Relaxed structures: SrPb2Te3

In SrPb2Te3, every Sr atom was replaced by Ca or Ba. Each began in the structure of SrPb2Te3, and the atoms and the lattice relaxed within its symmetry.

SrPb2Te3 (P-3m1), relaxed in LDA (VASP):
{"group": "P-3m1", "cell": {"a": 4.558, "c": 11.221}, "sites": [["Pb", "2d", "1/3", "2/3", 0.3366], ["Sr", "1a", 0, 0, 0], ["Te", "1b", 0, 0, 0.5], ["Te", "2d", "1/3", "2/3", 0.8285]]}

SrPb2Te3 (P-3m1), relaxed in SCAN+rVV10 (VASP):
{"group": "P-3m1", "cell": {"a": 4.633, "c": 11.377}, "sites": [["Pb", "2d", "1/3", "2/3", 0.3376], ["Sr", "1a", 0, 0, 0], ["Te", "1b", 0, 0, 0.5], ["Te", "2d", "1/3", "2/3", 0.827]]}

SrPb2Te3 (P-3m1), relaxed in vdW-DF2 (SIESTA):
{"group": "P-3m1", "cell": {"a": 4.824, "c": 11.794}, "sites": [["Pb", "2d", "1/3", "2/3", 0.3342], ["Sr", "1a", 0, 0, 0], ["Te", "1b", 0, 0, 0.5], ["Te", "2d", "1/3", "2/3", 0.834]]}

CaPb2Te3 (P-3m1), relaxed in PBEsol (GPAW):
{"group": "P-3m1", "cell": {"a": 4.521, "c": 11.124}, "sites": [["Ca", "1a", 0, 0, 0], ["Pb", "2d", "1/3", "2/3", 0.332], ["Te", "1b", 0, 0, 0.5], ["Te", "2d", "1/3", "2/3", 0.8386]]}

CaPb2Te3 (P-3m1), relaxed in SCAN+rVV10 (VASP):
{"group": "P-3m1", "cell": {"a": 4.554, "c": 11.21}, "sites": [["Ca", "1a", 0, 0, 0], ["Pb", "2d", "1/3", "2/3", 0.3325], ["Te", "1b", 0, 0, 0.5], ["Te", "2d", "1/3", "2/3", 0.8384]]}

BaPb2Te3 (P-3m1), relaxed in PBEsol (GPAW):
{"group": "P-3m1", "cell": {"a": 4.668, "c": 11.491}, "sites": [["Ba", "1a", 0, 0, 0], ["Pb", "2d", "1/3", "2/3", 0.3423], ["Te", "1b", 0, 0, 0.5], ["Te", "2d", "1/3", "2/3", 0.8156]]}

BaPb2Te3 (P-3m1), relaxed in r2SCAN (VASP):
{"group": "P-3m1", "cell": {"a": 4.747, "c": 11.645}, "sites": [["Ba", "1a", 0, 0, 0], ["Pb", "2d", "1/3", "2/3", 0.3419], ["Te", "1b", 0, 0, 0.5], ["Te", "2d", "1/3", "2/3", 0.8167]]}

BaPb2Te3 (P-3m1), relaxed in LDA (VASP):
{"group": "P-3m1", "cell": {"a": 4.628, "c": 11.417}, "sites": [["Ba", "1a", 0, 0, 0], ["Pb", "2d", "1/3", "2/3", 0.3416], ["Te", "1b", 0, 0, 0.5], ["Te", "2d", "1/3", "2/3", 0.8172]]}

BaPb2Te3 (P-3m1), relaxed in SCAN+rVV10 (VASP):
{"group": "P-3m1", "cell": {"a": 4.711, "c": 11.566}, "sites": [["Ba", "1a", 0, 0, 0], ["Pb", "2d", "1/3", "2/3", 0.3429], ["Te", "1b", 0, 0, 0.5], ["Te", "2d", "1/3", "2/3", 0.8155]]}

BaPb2Te3 (P-3m1), relaxed in vdW-DF2 (SIESTA):
{"group": "P-3m1", "cell": {"a": 4.914, "c": 11.944}, "sites": [["Ba", "1a", 0, 0, 0], ["Pb", "2d", "1/3", "2/3", 0.3392], ["Te", "1b", 0, 0, 0.5], ["Te", "2d", "1/3", "2/3", 0.8225]]}

CaPb2Te3 (P-3m1), held on the lattice of SrPb2Te3, relaxed in HSE06 (VASP):
{"group": "P-3m1", "cell": {"a": 4.658, "c": 11.399}, "sites": [["Ca", "1a", 0, 0, 0], ["Pb", "2d", "1/3", "2/3", 0.332], ["Te", "1b", 0, 0, 0.5], ["Te", "2d", "1/3", "2/3", 0.838]]}

CaPb2Te3 (P-3m1), held on the lattice of SrPb2Te3, relaxed in PBEsol (GPAW):
{"group": "P-3m1", "cell": {"a": 4.593, "c": 11.296}, "sites": [["Ca", "1a", 0, 0, 0], ["Pb", "2d", "1/3", "2/3", 0.3324], ["Te", "1b", 0, 0, 0.5], ["Te", "2d", "1/3", "2/3", 0.838]]}

CaPb2Te3 (P-3m1), held on the lattice of SrPb2Te3, relaxed in r2SCAN (VASP):
{"group": "P-3m1", "cell": {"a": 4.668, "c": 11.455}, "sites": [["Ca", "1a", 0, 0, 0], ["Pb", "2d", "1/3", "2/3", 0.332], ["Te", "1b", 0, 0, 0.5], ["Te", "2d", "1/3", "2/3", 0.8388]]}

CaPb2Te3 (P-3m1), held on the lattice of SrPb2Te3, relaxed in SCAN+rVV10 (VASP):
{"group": "P-3m1", "cell": {"a": 4.633, "c": 11.376}, "sites": [["Ca", "1a", 0, 0, 0], ["Pb", "2d", "1/3", "2/3", 0.3325], ["Te", "1b", 0, 0, 0.5], ["Te", "2d", "1/3", "2/3", 0.8383]]}
